Relaxed structures: IrCo3Ni

Films of IrCo3Ni with (11-20) faces were cut to different thicknesses. Each has the bulk's composition, and bare surfaces. The in-plane lattice was held at the bulk's, and all atoms relaxed.

IrCo3Ni (R3m), spin-polarized, relaxed in r2SCAN:
{"group": "R3m", "cell": {"a": 2.574, "c": 30.738}, "sites": [["Co", "3a", 0, 0, 0.1987], ["Co", "3a", 0, 0, 0.5968], ["Co", "3a", 0, 0, 0.8011], ["Ir", "3a", 0, 0, 0], ["Ni", "3a", 0, 0, 0.4034]]}

The (11-20) surface of IrCo3Ni (R3m), 3.8 Å film, spin-polarized, relaxed in PBEsol:
15
Lattice="10.2155 0 0 -0.6398 4.3817 0 0 0 15.5566" pbc="T T F"
Ir 9.887 2.195 6.539
Ni 1.554 3.915 6.622
Co 8.025 0.47 6.651
Co 3.926 1.301 6.674
Co 5.65 3.078 6.672
Ir 10.208 0.008 7.778
Co 5.971 0.906 7.778
Ni 1.862 1.722 7.778
Co 7.725 2.664 7.778
Co 3.61 3.454 7.778
Co 8.025 0.47 8.906
Co 3.926 1.301 8.883
Co 5.65 3.078 8.885
Ni 1.554 3.915 8.935
Ir 9.887 2.195 9.018

The (11-20) surface of IrCo3Ni (R3m), 3.8 Å film, spin-polarized, relaxed in r2SCAN:
15
Lattice="10.3538 0.0101 0 -0.6441 4.4112 0 0 0 15.5566" pbc="T T F"
Ir 10.032 2.199 6.537
Ni 1.589 3.938 6.628
Co 8.127 0.506 6.659
Co 3.985 1.286 6.684
Co 5.717 3.14 6.691
Co 6.079 0.94 7.778
Ni 1.878 1.701 7.778
Co 7.838 2.749 7.778
Co 3.62 3.439 7.778
Ir -0.637 4.405 7.778
Co 8.127 0.506 8.897
Co 3.985 1.286 8.873
Co 5.717 3.14 8.866
Ni 1.589 3.938 8.929
Ir 10.032 2.199 9.02

The (11-20) surface of IrCo3Ni (R3m), 5.1 Å film, spin-polarized, relaxed in PBEsol:
20
Lattice="10.2155 0 0 -0.6398 4.3817 0 0 0 16.8349" pbc="T T F"
Ir 9.87 2.174 6.543
Ni 1.581 3.94 6.629
Co 8.006 0.438 6.684
Co 3.922 1.344 6.751
Co 5.658 3.059 6.755
Ir -0.628 4.374 7.58
Ni 1.838 1.747 7.726
Co 7.737 2.624 7.74
Co 5.978 0.868 7.752
Co 3.596 3.532 7.76
Co 8.057 0.433 9.095
Co 3.916 1.341 9.075
Co 5.658 3.059 9.083
Ni 1.518 3.937 9.109
Ir -0.308 2.184 9.255
Co 5.978 0.868 10.08
Co 3.602 3.535 10.084
Ni 1.901 1.749 10.206
Co 7.686 2.628 10.151
Ir 9.55 4.365 10.291

The (11-20) surface of IrCo3Ni (R3m), 5.1 Å film, spin-polarized, relaxed in r2SCAN:
20
Lattice="10.3538 0.0101 0 -0.6441 4.4112 0 0 0 16.8349" pbc="T T F"
Ir 10.018 2.18 6.458
Ni 1.568 3.993 6.642
Co 8.147 0.428 6.705
Co 3.966 1.342 6.769
Co 5.733 3.105 6.781
Ni 1.856 1.792 7.667
Co 7.852 2.616 7.718
Co 3.643 3.562 7.74
Ir -0.63 4.391 7.694
Co 6.073 0.903 7.757
Co 8.174 0.411 9.117
Co 3.965 1.356 9.095
Ir -0.308 2.185 9.141
Co 5.751 3.109 9.078
Ni 1.534 3.997 9.168
Co 6.055 0.9 10.054
Co 7.825 2.634 10.13
Co 3.644 3.548 10.066
Ni 1.89 1.787 10.193
Ir 9.696 4.386 10.377

The (11-20) surface of IrCo3Ni (R3m), 6.4 Å film, spin-polarized, relaxed in PBEsol:
25
Lattice="10.2155 0 0 -0.6398 4.3817 0 0 0 18.1132" pbc="T T F"
Ir 9.875 2.183 6.496
Co 7.99 0.441 6.68
Co 5.645 3.065 6.745
Ni 1.578 3.945 6.662
Co 3.95 1.319 6.751
Ni 1.857 1.755 7.736
Ir 9.562 4.376 7.661
Co 5.973 0.875 7.814
Co 7.719 2.619 7.751
Co 3.613 3.501 7.806
Co 8.049 0.42 9.057
Co 3.895 1.363 9.057
Ir -0.313 2.19 9.057
Co 5.676 3.054 9.057
Ni 1.549 3.968 9.057
Co 5.973 0.875 10.299
Co 3.613 3.501 10.307
Ni 1.857 1.755 10.377
Co 7.719 2.619 10.362
Ir 9.562 4.376 10.453
Co 7.99 0.441 11.433
Co 3.95 1.319 11.362
Co 5.645 3.065 11.368
Ni 1.578 3.945 11.451
Ir 9.875 2.183 11.617

The (11-20) surface of IrCo3Ni (R3m), 6.4 Å film, spin-polarized, relaxed in r2SCAN:
25
Lattice="10.3538 0.0101 0 -0.6441 4.4112 0 0 0 18.1132" pbc="T T F"
Ir 10.027 2.192 6.488
Co 8.108 0.459 6.688
Co 3.995 1.337 6.75
Ni 1.605 3.969 6.656
Co 5.721 3.117 6.764
Ni 1.873 1.756 7.726
Ir -0.64 4.393 7.655
Co 6.061 0.901 7.818
Co 7.836 2.649 7.754
Co 3.64 3.518 7.784
Co 8.152 0.417 9.057
Co 3.954 1.398 9.057
Ir 10.03 2.197 9.057
Co 5.734 3.098 9.057
Ni 1.583 3.991 9.057
Co 6.061 0.901 10.295
Co 3.64 3.518 10.329
Ni 1.873 1.756 10.387
Co 7.836 2.649 10.359
Ir -0.64 4.393 10.458
Co 5.721 3.117 11.349
Co 8.108 0.459 11.425
Co 3.995 1.337 11.363
Ni 1.605 3.969 11.458
Ir 10.027 2.192 11.625

The (11-20) surface of IrCo3Ni (R3m), 7.7 Å film, spin-polarized, relaxed in PBEsol:
30
Lattice="10.2155 0 0 -0.6398 4.3817 0 0 0 19.3916" pbc="T T F"
Ir 9.888 2.183 6.46
Co 7.998 0.442 6.704
Ni 1.567 3.942 6.683
Co 3.944 1.312 6.784
Co 5.637 3.073 6.784
Co 7.712 2.623 7.719
Ir 9.563 4.38 7.699
Co 5.975 0.88 7.817
Ni 1.866 1.754 7.751
Co 3.604 3.496 7.821
Ir 9.887 2.188 9.006
Co 8.036 0.409 9.083
Co 3.927 1.344 9.096
Co 5.666 3.057 9.1
Ni 1.551 3.97 9.096
Co 5.986 0.866 10.291
Ni 1.871 1.779 10.295
Co 7.716 2.6 10.308
Co 3.607 3.535 10.296
Ir 9.567 4.379 10.385
Co 3.924 1.305 11.571
Co 5.655 3.071 11.574
Ni 1.546 3.945 11.641
Co 8.032 0.432 11.672
Ir 9.883 2.189 11.692
Co 5.957 0.882 12.608
Co 3.624 3.503 12.608
Ni 1.887 1.751 12.709
Co 7.678 2.633 12.688
Ir 9.568 4.374 12.932

The (11-20) surface of IrCo3Ni (R3m), 7.7 Å film, spin-polarized, relaxed in r2SCAN:
30
Lattice="10.3538 0.0101 0 -0.6441 4.4112 0 0 0 19.3916" pbc="T T F"
Ir 10.02 2.193 6.44
Co 8.103 0.455 6.707
Ni 1.595 3.969 6.673
Co 3.993 1.331 6.794
Co 5.719 3.103 6.811
Ni 1.881 1.757 7.728
Co 7.83 2.648 7.72
Ir 9.707 4.413 7.688
Co 6.056 0.891 7.826
Co 3.646 3.52 7.83
Ir 10.031 2.204 8.994
Co 8.162 0.413 9.09
Co 3.965 1.373 9.103
Co 5.751 3.094 9.117
Ni 1.57 4.017 9.074
Co 6.073 0.889 10.274
Ni 1.892 1.812 10.317
Co 7.84 2.619 10.301
Co 3.643 3.579 10.288
Ir 9.709 4.41 10.397
Co 3.968 1.314 11.562
Co 5.734 3.096 11.566
Co 8.152 0.443 11.671
Ir 10.029 2.207 11.704
Ni 1.559 3.963 11.664
Co 6.041 0.897 12.58
Co 3.671 3.537 12.597
Ni 1.917 1.763 12.718
Co 7.781 2.66 12.684
Ir 9.698 4.398 12.951
